Crystal record: CsKTl2Se4 (I4)

CsKTl2Se4 was modelled from KTlSe2 (I4/mcm) by replacing 50% of the K by Cs in an ordered pattern, then rearranging the Cs and K atoms into a pattern of space group I4.

Method
VASP relaxed the cell in HSE06, with PBE PAW potentials (K_sv, Se, Cs_sv, Tl_d), a 450 eV cutoff, Gaussian smearing of 0.02 eV, 25% exact exchange screened at 0.2 1/Å, and energies, forces and stresses corrected to twice the k-points along each axis by r2SCAN's change. A copy was also relaxed with r2SCAN (VASP) and the machine-learned potential PET-MAD-S 1.6+D3(BJ).

Computing times, on virtual CPUs of a shared Intel Xeon server
Method | k-points | One run
HSE06 (VASP) | 2×2×2 | 11 min on 16 CPUs
r2SCAN (VASP) | 3×3×3 | 5.1 min on 6 CPUs
r2SCAN+rVV10 (VASP) | 3×3×3 | 16 min on 2 CPUs
mTASK (VASP) | 3×3×3 | 56 min on 2 CPUs
r2SCANh (VASP) | 2×2×2 | 6.8 min on 16 CPUs
PET-MAD-S 1.6+D3(BJ) | n/a | under 1 s on 1 CPU
One run is the wall time to compute the 24-atom cell from scratch, at fixed geometry with those k-points, plus any analysis of its bands, orbitals and charges, which differs between methods. Semilocal runs correct the energies, forces and stresses of HSE06 (VASP) for a coarse k-mesh, and a single run's time leaves them out.

Spin-orbit coupling is left out of the properties listed below, though the crystal holds Tl. The HSE06 k-mesh is coarse, which can put its gap about 0.05 eV off.

Structure
Tetragonal, I4 (No. 79), with a = 8.523 Å, c = 21.734 Å
Cs 2a (0, 0, 0.9188), 2a (0, 0, 0.2499), 2a (0, 0, 0.7487)
K 2a (0, 0, 0.5816), 2a (0, 0, 0.0845), 2a (0, 0, 0.4175)
Se 8c (0.171, 0.340, 0.0007), 8c (0.160, 0.334, 0.3342), 8c (0.335, 0.164, 0.1649)
Tl 4b (0, 1/2, 0.4176), 4b (0, 1/2, 0.2495), 4b (0, 1/2, 0.0827)

Stability
At 0 K, PET-MAD-S 1.6+D3(BJ) finds no imaginary vibration at the zone centre.

Properties
Property | Method and value
Band gap (eV) | HSE06 gives 2.00, r2SCAN gives 1.39
Formation energy (eV/atom) | HSE06 gives −0.737, r2SCAN gives −0.801, PET-MAD-S 1.6+D3(BJ) gives −0.841
Volume per atom (Å³) | HSE06 gives 32.89, r2SCAN gives 32.38, PET-MAD-S 1.6+D3(BJ) gives 31.38
Bulk modulus (GPa) | PET-MAD-S 1.6+D3(BJ) gives 22

In HSE06 the valence edge is mainly Se p; the conduction edge is mainly Se p and Tl s.